Relaxed structures: Hf3ZrS5Te3

In Hf3ZrS5Te3, one Te atom in 6 (next to 2 Hf and 1 Zr) was replaced by I or Bi. All runs used one cell of 24 atoms, in which the atoms and the lattice relaxed.

Hf3ZrS5Te3 (Pm), relaxed in vdW-DF3-opt2 (Quantum ESPRESSO):
{"group": "Pm", "cell": {"a": 6.463, "b": 3.736, "c": 12.534, "beta": 90.17}, "sites": [["Hf", "1a", 0.0055, 0, 0.5227], ["Hf", "1b", 0.4922, 0.5, 0.5209], ["Hf", "1b", 0.5029, 0.5, 0.9677], ["S", "1a", 0.3324, 0, 0.4084], ["S", "1a", 0.3361, 0, 0.8633], ["S", "1a", 0.6686, 0, 0.6289], ["S", "1b", 0.1628, 0.5, 0.6329], ["S", "1b", 0.8309, 0.5, 0.8631], ["Te", "1a", 0.6638, 0, 0.1233], ["Te", "1b", 0.1735, 0.5, 0.1256], ["Te", "1b", 0.8304, 0.5, 0.3715], ["Zr", "1a", 0.0009, 0, 0.9717]]}

Hf3ZrS5Te3 (Pm), relaxed in HSE06+D3(BJ) (our DFT code):
{"group": "Pm", "cell": {"a": 6.441, "b": 3.709, "c": 12.087, "beta": 90.05}, "sites": [["Hf", "1a", 0.0055, 0, 0.5209], ["Hf", "1b", 0.4922, 0.5, 0.5188], ["Hf", "1b", 0.4994, 0.5, 0.9698], ["S", "1a", 0.3326, 0, 0.4024], ["S", "1a", 0.3351, 0, 0.8626], ["S", "1a", 0.6682, 0, 0.63], ["S", "1b", 0.1643, 0.5, 0.6344], ["S", "1b", 0.8332, 0.5, 0.8625], ["Te", "1a", 0.665, 0, 0.1276], ["Te", "1b", 0.1751, 0.5, 0.1306], ["Te", "1b", 0.8324, 0.5, 0.3661], ["Zr", "1a", 0.9969, 0, 0.9744]]}

I substituting for Te (next to 2 Hf and 1 Zr) in Hf3ZrS5Te3 (Pm), 1 in 6, spin-polarized, relaxed in r2SCAN+D3(BJ) (our DFT code):
24
Lattice="-6.4981 3.7655 0.0072 6.4981 3.7655 -0.0072 0.0135 -3.7655 -12.6739" pbc="T T T"
Zr -0.028 0 -12.313
Hf -3.205 1.835 -12.261
Hf 3.293 1.93 -12.269
Zr 0.033 3.765 -12.317
S 1.127 -1.87 -10.985
S 4.296 0 -10.999
S 1.127 1.87 -10.985
S -2.178 0 -10.906
S -1.056 1.881 -7.988
S 5.442 1.884 -7.995
S 2.151 0 -7.938
S 2.153 3.765 -7.939
Hf -0.038 0 -6.626
Hf -3.202 1.883 -6.606
Hf 3.296 1.882 -6.613
Hf -0.042 3.765 -6.632
S -2.169 0 -5.218
S -2.166 3.765 -5.22
Te 1.089 1.882 -4.751
Te -5.409 1.884 -4.744
Te -1.11 1.888 -1.535
Te -4.301 3.765 -1.513
I 2.194 3.765 -1.543
Te -1.11 5.643 -1.535

I substituting for Te (next to 2 Hf and 1 Zr) in Hf3ZrS5Te3 (Pm), 1 in 6, spin-polarized, relaxed in rVV10 (our DFT code):
24
Lattice="-6.5719 3.8036 0.0024 6.5719 3.8036 -0.0024 0.0044 -3.8036 -12.6138" pbc="T T T"
Zr -0.044 0 -12.254
Zr 0.019 3.804 -12.262
Hf -3.257 1.854 -12.185
Hf 3.315 1.95 -12.188
S 1.125 -1.882 -10.911
S 4.342 0 -10.908
S 1.125 1.882 -10.911
S -2.201 0 -10.829
S -1.071 1.901 -7.983
S 5.501 1.903 -7.986
S 2.175 0 -7.919
S 2.176 3.804 -7.921
Hf -0.045 0 -6.604
Hf -3.241 1.903 -6.576
Hf 3.331 1.901 -6.579
Hf -0.049 3.804 -6.611
S -2.196 0 -5.169
S -2.193 3.804 -5.172
Te -5.477 1.903 -4.69
Te 1.095 1.9 -4.693
Te -1.127 1.907 -1.568
I 2.225 3.804 -1.566
Te -1.127 5.7 -1.568
Te -4.343 3.804 -1.542

Bi substituting for Te (next to 2 Hf and 1 Zr) in Hf3ZrS5Te3 (Pm), 1 in 6, relaxed in r2SCAN+D3(BJ) (our DFT code):
24
Lattice="-6.4105 3.757 0.0092 6.4105 3.757 -0.0092 0.0182 -3.757 -12.7938" pbc="T T T"
Zr 0.025 0 -12.408
Zr 0.04 3.757 -12.399
Hf -3.189 1.862 -12.324
Hf 3.221 1.895 -12.333
S 1.096 -1.869 -11.053
S 4.276 0 -11.065
S 1.096 1.869 -11.053
S -2.106 0 -11.042
S -1.042 1.883 -8.067
S 5.368 1.874 -8.076
S 2.127 0 -8.028
S 2.124 3.757 -8.022
Hf -0.046 0 -6.705
Hf -3.166 1.88 -6.669
Hf 3.245 1.877 -6.678
Hf -0.036 3.757 -6.683
S -2.145 0 -5.277
S -2.148 3.757 -5.271
Te -5.341 1.885 -4.794
Te 1.07 1.872 -4.803
Bi 2.226 3.757 -1.759
Te -1.096 1.861 -1.557
Te -1.096 5.653 -1.557
Te -4.248 3.757 -1.489

Bi substituting for Te (next to 2 Hf and 1 Zr) in Hf3ZrS5Te3 (Pm), 1 in 6, relaxed in rVV10 (our DFT code):
24
Lattice="-6.4924 3.7567 -0.0166 6.4924 3.7567 0.0166 -0.0331 -3.7567 -12.8171" pbc="T T T"
Zr -0.021 0 -12.428
Zr -0.015 3.757 -12.429
Hf -3.264 1.859 -12.327
Hf 3.228 1.897 -12.31
S 1.064 -1.867 -11.042
S -2.181 0 -11.006
S 4.29 0 -11.011
S 1.064 1.867 -11.042
S 2.123 0 -8.057
S -1.09 1.884 -8.12
S 5.402 1.872 -8.104
S 2.119 3.757 -8.049
Hf -0.084 0 -6.738
Hf -3.238 1.88 -6.697
Hf 3.254 1.876 -6.681
Hf -0.07 3.757 -6.706
S -2.201 0 -5.275
S -2.206 3.757 -5.268
Te -5.447 1.889 -4.795
Te 1.046 1.868 -4.779
Bi 2.277 3.757 -1.823
Te -1.116 1.863 -1.595
Te -4.283 3.757 -1.564
Te -1.116 5.65 -1.595

Bi substituting for Te (next to 2 Hf and 1 Zr) in Hf3ZrS5Te3 (Pm), 1 in 6, relaxed in vdW-DF3-opt2 (Quantum ESPRESSO):
24
Lattice="-6.3954 3.7035 -0.0107 6.3954 3.7035 0.0107 -0.0214 -3.7035 -12.7001" pbc="T T T"
Zr -0.012 0 -12.332
Zr -0.006 3.703 -12.324
Hf -3.207 1.832 -12.224
Hf 3.188 1.872 -12.213
S 1.057 -1.839 -10.932
S -2.137 0 -10.899
S 4.233 0 -10.906
S 1.057 1.839 -10.932
S -1.067 1.858 -8.051
S 2.1 0 -7.995
S 5.328 1.846 -8.04
S 2.096 3.703 -7.988
Hf -0.074 0 -6.665
Hf 3.214 1.849 -6.618
Hf -3.181 1.854 -6.629
Hf -0.059 3.703 -6.636
S -2.16 0 -5.206
S -2.166 3.703 -5.198
Te 1.042 1.843 -4.733
Te -5.354 1.86 -4.743
Bi 2.241 3.703 -1.809
Te -1.105 1.834 -1.588
Te -4.223 3.703 -1.551
Te -1.105 5.572 -1.588
